Trigonal In2GaAl3P6 from first principles

In2GaAl3P6 was built from In2GaAl3As6 (P3m1; itself made from InAs by substitution) by replacing As by P.

PBE: plane-wave DFT (our DFT code), gave the structure
PBEsol0: hybrid DFT (VASP), at the PBE geometry
PET-OMat-S: machine-learned potential, relaxed for itself

Computing times, on virtual CPUs of a shared Intel Xeon (Granite Rapids) server
Method | k-points | One run
PBE (our DFT code) | 8×8×1 | 46 s on 1 CPU
PBEsol0 (VASP) | 4×4×1 | not given
PET-OMat-S | n/a | under 1 s on 1 CPU
One run is the wall time to compute the 12-atom cell from scratch, at fixed geometry with those k-points, plus any analysis of its bands, orbitals and charges, which differs between methods.

The formation energy's elemental references include orthorhombic P.

data_In2GaAl3P6
_symmetry_space_group_name_H-M 'P3m1'
_symmetry_Int_Tables_number 156
_cell_length_a 3.987
_cell_length_b 3.987
_cell_length_c 19.726
_cell_angle_alpha 90
_cell_angle_beta 90
_cell_angle_gamma 120
loop_
_atom_site_label
_atom_site_fract_x
_atom_site_fract_y
_atom_site_fract_z
Al1 0.6667 0.3333 0.4965
Al2 0.3333 0.6667 0.3369
Al3 0.6667 0.3333 0.8363
Ga1 0.3333 0.6667 0.997
P1 0.6667 0.3333 0.2988
P2 0.3333 0.6667 0.1178
P3 0.6667 0.3333 0.6171
P4 0.3333 0.6667 0.4584
P5 0.6667 0.3333 0.9578
P6 0.3333 0.6667 0.7984
In1 0.6667 0.3333 0.1682
In2 0.3333 0.6667 0.6678

Band gap (eV): PBE gives 1.13, PBEsol0 gives 2.58
Formation energy (eV/atom): PBE gives −0.435, PET-OMat-S gives −0.431
Volume per atom (Å³): PBE gives 22.63, PET-OMat-S gives 22.63
Bulk modulus (GPa): PBE gives 72, PET-OMat-S gives 72

In PBE the gap is direct; the valence edge is mainly P p; the conduction edge is mainly Ga s and P s.

At 0 K, PBE finds no imaginary vibration at the zone centre.